Relaxed structures: IrSbP

Biaxial strain was applied to IrSbP in the (001) plane. Positive strain is tensile. Indices refer to the conventional cell of the ordered crystal (P21/c). The atoms and the rest of the lattice relaxed, so that the only stress is the imposed one.

IrSbP (P21/c), relaxed in r2SCAN+SOC:
{"group": "P2_1/c", "cell": {"a": 6.247, "b": 6.19, "c": 6.263, "beta": 112.41}, "sites": [["Ir", "4e", 0.2057, 0.5168, 0.7019], ["P", "4e", 0.1487, 0.636, 0.3255], ["Sb", "4e", 0.3436, 0.1231, 0.6374]]}

IrSbP (P21/c), -3% biaxial strain in the (001) plane, relaxed in r2SCAN:
{"group": "P2_1/c", "cell": {"a": 6.058, "b": 6.006, "c": 6.323, "beta": 111.35}, "sites": [["Ir", "4e", 0.208, 0.5173, 0.6975], ["P", "4e", 0.153, 0.6341, 0.3263], ["Sb", "4e", 0.339, 0.1227, 0.6266]]}

IrSbP (P21/c), -3% biaxial strain in the (001) plane, relaxed in PBEsol:
{"group": "P2_1/c", "cell": {"a": 6.028, "b": 5.98, "c": 6.306, "beta": 111.54}, "sites": [["Ir", "4e", 0.2076, 0.5179, 0.6964], ["P", "4e", 0.1535, 0.6347, 0.3261], ["Sb", "4e", 0.3383, 0.1235, 0.6251]]}

IrSbP (P21/c), -3% biaxial strain in the (001) plane, relaxed in r2SCAN+SOC:
{"group": "P2_1/c", "cell": {"a": 6.059, "b": 6.004, "c": 6.322, "beta": 111.34}, "sites": [["Ir", "4e", 0.2079, 0.5173, 0.6978], ["P", "4e", 0.153, 0.6341, 0.3266], ["Sb", "4e", 0.3393, 0.1228, 0.6269]]}

IrSbP (P21/c), -1.5% biaxial strain in the (001) plane, relaxed in r2SCAN:
{"group": "P2_1/c", "cell": {"a": 6.151, "b": 6.099, "c": 6.29, "beta": 111.9}, "sites": [["Ir", "4e", 0.2069, 0.5169, 0.6998], ["P", "4e", 0.1507, 0.6352, 0.3257], ["Sb", "4e", 0.3413, 0.123, 0.6322]]}

IrSbP (P21/c), -1.5% biaxial strain in the (001) plane, relaxed in PBEsol:
{"group": "P2_1/c", "cell": {"a": 6.121, "b": 6.073, "c": 6.268, "beta": 112.09}, "sites": [["Ir", "4e", 0.2065, 0.5175, 0.6988], ["P", "4e", 0.1511, 0.6361, 0.3254], ["Sb", "4e", 0.341, 0.1239, 0.6314]]}

IrSbP (P21/c), -1.5% biaxial strain in the (001) plane, relaxed in r2SCAN+SOC:
{"group": "P2_1/c", "cell": {"a": 6.153, "b": 6.097, "c": 6.29, "beta": 111.89}, "sites": [["Ir", "4e", 0.2068, 0.5169, 0.7], ["P", "4e", 0.1507, 0.6352, 0.326], ["Sb", "4e", 0.3416, 0.1231, 0.6325]]}

IrSbP (P21/c), +1.5% biaxial strain in the (001) plane, relaxed in r2SCAN:
{"group": "P2_1/c", "cell": {"a": 6.339, "b": 6.285, "c": 6.242, "beta": 112.93}, "sites": [["Ir", "4e", 0.2046, 0.5169, 0.7035], ["P", "4e", 0.1468, 0.6366, 0.3251], ["Sb", "4e", 0.3453, 0.1227, 0.6417]]}

IrSbP (P21/c), +1.5% biaxial strain in the (001) plane, relaxed in PBEsol:
{"group": "P2_1/c", "cell": {"a": 6.308, "b": 6.258, "c": 6.211, "beta": 113.17}, "sites": [["Ir", "4e", 0.2041, 0.5174, 0.7031], ["P", "4e", 0.147, 0.638, 0.3247], ["Sb", "4e", 0.3455, 0.1239, 0.6422]]}

IrSbP (P21/c), +1.5% biaxial strain in the (001) plane, relaxed in r2SCAN+SOC:
{"group": "P2_1/c", "cell": {"a": 6.34, "b": 6.283, "c": 6.241, "beta": 112.92}, "sites": [["Ir", "4e", 0.2045, 0.5169, 0.7037], ["P", "4e", 0.1469, 0.6365, 0.3253], ["Sb", "4e", 0.3455, 0.1228, 0.6418]]}

IrSbP (P21/c), +3% biaxial strain in the (001) plane, relaxed in r2SCAN:
{"group": "P2_1/c", "cell": {"a": 6.432, "b": 6.378, "c": 6.223, "beta": 113.41}, "sites": [["Ir", "4e", 0.2033, 0.5172, 0.7051], ["P", "4e", 0.1451, 0.6369, 0.3251], ["Sb", "4e", 0.3471, 0.1222, 0.6455]]}

IrSbP (P21/c), +3% biaxial strain in the (001) plane, relaxed in PBEsol:
{"group": "P2_1/c", "cell": {"a": 6.401, "b": 6.35, "c": 6.189, "beta": 113.68}, "sites": [["Ir", "4e", 0.2028, 0.5178, 0.7049], ["P", "4e", 0.1452, 0.6386, 0.3247], ["Sb", "4e", 0.3476, 0.1234, 0.6467]]}

IrSbP (P21/c), +3% biaxial strain in the (001) plane, relaxed in r2SCAN+SOC:
{"group": "P2_1/c", "cell": {"a": 6.434, "b": 6.375, "c": 6.223, "beta": 113.4}, "sites": [["Ir", "4e", 0.2032, 0.5172, 0.7052], ["P", "4e", 0.1452, 0.6369, 0.3253], ["Sb", "4e", 0.3472, 0.1223, 0.6455]]}

IrSbP (P21/c), +3% biaxial strain in the (001) plane, other dimensions held, relaxed in r2SCAN:
{"group": "P2_1/c", "cell": {"a": 6.432, "b": 6.378, "c": 6.292, "beta": 113.04}, "sites": [["Ir", "4e", 0.2034, 0.5171, 0.7041], ["P", "4e", 0.1453, 0.6364, 0.3261], ["Sb", "4e", 0.3458, 0.1219, 0.6426]]}

IrSbP (P21/c), +3% biaxial strain in the (001) plane, other dimensions held, relaxed in PBEsol:
{"group": "P2_1/c", "cell": {"a": 6.401, "b": 6.35, "c": 6.265, "beta": 113.25}, "sites": [["Ir", "4e", 0.2029, 0.5178, 0.7036], ["P", "4e", 0.1454, 0.6381, 0.3257], ["Sb", "4e", 0.3461, 0.1231, 0.6431]]}

IrSbP (P21/c), +3% biaxial strain in the (001) plane, other dimensions held, relaxed in r2SCAN+SOC:
{"group": "P2_1/c", "cell": {"a": 6.434, "b": 6.375, "c": 6.291, "beta": 113.02}, "sites": [["Ir", "4e", 0.2034, 0.5172, 0.7042], ["P", "4e", 0.1454, 0.6364, 0.3263], ["Sb", "4e", 0.346, 0.122, 0.6427]]}
